Crystal record: ScIn2Fe3O9 (Cmc21)

The starting structure is that of InMnO3 (Cmc21), with Mn replaced by Fe, and the In on one of its sites replaced by Sc.

Method
VASP relaxed the atoms and the lattice in PBE+U, with PBE PAW potentials (O, Sc_sv, Fe_pv, In_d), a 520 eV cutoff, Gaussian smearing of 0.05 eV, U = 5.3 eV on Fe d and 5×5×2 k-points along the computed cell's own vectors. r2SCAN was run once at that geometry, with no U, from the same starting spins. The spins are collinear and spin–orbit coupling is left out, so no moment has an orbital part. An atom's moment is the part within a sphere round it, so the atoms' moments needn't add up to the cell's. In a test, such moments on V to Ni lay typically 0.2 to 0.4 μB from measured ordered moments. In a test, a search of spin orders like the one below ended with antiparallel spins for three in four known antiferromagnets, and with parallel ones for seven in eight ferromagnets.

Computing times, on virtual CPUs of a shared Intel Xeon server
Method | k-points | Work | Runs | Total CPU time
PBE+U (VASP) | 5×5×2 | 1 cell of 30 atoms, relaxed | 6 | 4.4 h
r2SCAN (VASP) | 5×5×2 | 1 cell of 30 atoms, fixed geometry | 1 | 2 h
A total includes any relaxation, mostly from another method's geometry, and further runs for band edges, spin states, other properties or references, whose cells and meshes can differ.

The relaxed crystal lies within 0.1 Å of the higher symmetry P63cm. In a test of crystals so near a higher symmetry, about one in twenty had stopped over 1 meV per atom short of its minimum. The PBE+U formation energy is against the pure elements, each relaxed by the same method but with no U on Fe. It includes the fitted corrections of Wang et al. (2021) that the Materials Project uses: −0.687 eV for each O and −2.256 eV for each Fe. In a test on known compounds, such values lay typically 0.05 eV per atom from measured enthalpies, and over 0.18 in one case of ten. It doesn't show whether the crystal is stable against other compounds.

Results
Property | Method and value
Net spin moment of the 30-atom cell | PBE+U gives 0.00 μB, r2SCAN gives 0.00 μB
Formation energy | PBE+U gives −2.150 eV/atom
Volume | PBE+U gives 11.97 Å³ per atom

In PBE+U the state given has antiparallel spins that cancel, and a gap at the computed k-points. Its spins started with sizes of 5 μB on Fe. The crystal was first relaxed from a start with parallel spins, and two other patterns of signs were then tried at that geometry. The lower lay 143 meV per atom of Fe below the first state, so it was relaxed in its turn and is the one given. The first had parallel spins, with a net moment of 30.00 μB for this cell. An order that wasn't tried may lie lower. The relaxation kept the symmetry of the atoms and their starting spins. Any distortions of under 0.02 Å were then averaged out.

Structure
The crystal is orthorhombic (Cmc21). Its 30-atom cell in extended XYZ format, in Å:
30
Lattice="5.0795 -2.932 0 5.0795 2.932 0 0 0 12.0564" pbc="T T T"
O 5.079 -0.01 6.39
O 5.079 0.01 0.361
O 8.479 0.007 6.031
O 1.68 0.007 6.031
O 1.68 -0.007 0.003
O 8.479 -0.007 0.003
O 5.079 -1.812 4.114
O 3.503 0.909 4.122
O 6.656 0.909 4.122
O 5.079 1.812 10.142
O 6.656 -0.909 10.151
O 3.503 -0.909 10.151
O 5.079 2.018 2.09
O 6.829 -1.003 2.081
O 3.33 -1.003 2.081
O 5.079 -2.018 8.118
O 3.33 1.003 8.109
O 6.829 1.003 8.109
Sc 5.079 0.003 2.819
Sc 5.079 -0.003 8.847
Fe 3.383 0.979 6.109
Fe 6.776 0.979 6.109
Fe 5.079 1.955 0.081
Fe 5.079 -1.955 6.109
Fe 6.776 -0.979 0.08
Fe 3.383 -0.979 0.08
In 8.468 0.004 3.199
In 1.691 0.004 3.199
In 1.691 -0.004 9.228
In 8.468 -0.004 9.228

Spin moments in μB, in the same order of atoms:
PBE+U: 0.09 −0.09 0.09 0.09 −0.09 −0.09 −0.07 0.08 0.08 0.07 −0.08 −0.08 0.07 −0.08 −0.08 −0.07 0.08 0.08 0.00 0.00 4.26 4.26 4.20 −4.20 −4.26 −4.26 0.00 0.00 0.00 0.00
r2SCAN: 0.12 −0.12 0.12 0.12 −0.12 −0.12 −0.09 0.10 0.10 0.09 −0.10 −0.10 0.08 −0.10 −0.10 −0.08 0.10 0.10 0.00 0.00 4.04 4.04 3.94 −3.94 −4.04 −4.04 0.00 0.00 0.00 0.00